Triclinic W4Mo4SeSTe14 from first principles

This crystal was modelled from W2Mo2SeTe7 (Cm; itself made from MoTe2 by substitution) by replacing 50% of the Se by S in an ordered pattern.

Method
VASP relaxed the cell in r2SCAN+rVV10, with PBE PAW potentials (S, Se, Mo_sv, Te, W_sv), a 450 eV cutoff, Gaussian smearing of 0.02 eV. That geometry also served for the hybrid HSE06 (VASP).

Computing times, on virtual CPUs of a shared Intel Xeon server
Method | k-points | One run
r2SCAN+rVV10 (VASP) | 3×3×2 | 11 min on 16 CPUs
r2SCAN (VASP) | 3×3×2 | 11 min on 8 CPUs
SCAN+rVV10 (VASP) | 3×3×2 | 11 min on 8 CPUs
M05 (VASP) | 2×2×1 | 17 min on 16 CPUs
HSE06 (VASP) | 2×2×1 | 11 min on 16 CPUs
One run is the wall time to compute the 24-atom cell from scratch, at fixed geometry with those k-points, plus any analysis of its bands, orbitals and charges, which differs between methods.

Spin-orbit coupling is left out of the properties listed below, though the crystal holds Te and W. The formation energy's elemental references include the S8 molecule.

Structure
The crystal is triclinic (P1). Its primitive cell in fractional coordinates:
a, b, c = 7.008, 7.008, 14.573 Å; α, β, γ = 103.95°, 83.1°, 120°
S 0.6654 0.9026 0.1433
Se 0.1655 0.8971 0.1321
Mo 0.3302 0.2829 0.2446
Mo 0.8274 0.2774 0.2449
Mo 0.1663 0.7079 0.7513
Mo 0.6662 0.7079 0.7511
Te 0.8338 0.4787 0.6228
Te 0.3336 0.4785 0.6226
Te 0.6661 0.0216 0.3785
Te 0.1658 0.0189 0.3745
Te 0.8344 0.6092 0.8803
Te 0.3349 0.6093 0.8804
Te 0.8336 0.9787 0.6236
Te 0.3333 0.9786 0.6238
Te 0.6669 0.3918 0.1172
Te 0.1662 0.3918 0.1172
Te 0.6675 0.5197 0.3706
Te 0.1669 0.5197 0.3706
Te 0.833 0.1055 0.8794
Te 0.3332 0.1058 0.8793
W 0.668 0.2115 0.7517
W 0.1679 0.2117 0.7518
W 0.8326 0.7966 0.2443
W 0.3417 0.7966 0.2443

Properties
Property | r2SCAN+rVV10 | HSE06
Band gap (eV) | 0.75 | 1.05
Formation energy (eV/atom) | −0.260 | n/a
Volume per atom (Å³) | 25.06 | n/a
Harmonic-mean electron mass (m_e) | 0.641 | n/a

In r2SCAN+rVV10 the gap is indirect; the valence edge is mainly Mo d and W d; the conduction edge is mainly Mo d and W d. M05 typically makes a semiconductor's gap 0.8 eV too wide. The hybrid M05 in the program VASP disagrees on the band gap, giving 1.82 eV.